Relaxed structures: Cd2SeTe

In Cd2SeTe, a fraction x of the Te atoms was replaced by S. Every composition used one cell of 16 atoms with 4 of these sites, and the atoms and the lattice relaxed.

Cd4Se2TeS (Pm), relaxed in PBE:
{"group": "Pm", "cell": {"a": 7.631, "b": 4.41, "c": 7.64, "beta": 109.4}, "sites": [["Cd", "1a", 0.4863, 0, 0.4945], ["Cd", "1a", 0.9985, 0, 0.0191], ["Cd", "1b", 0.0054, 0.5, 0.4796], ["Cd", "1b", 0.5092, 0.5, 0.0056], ["S", "1b", 0.8743, 0.5, 0.1226], ["Se", "1a", 0.3742, 0, 0.1234], ["Se", "1b", 0.3761, 0.5, 0.6281], ["Te", "1a", 0.8759, 0, 0.6271]]}
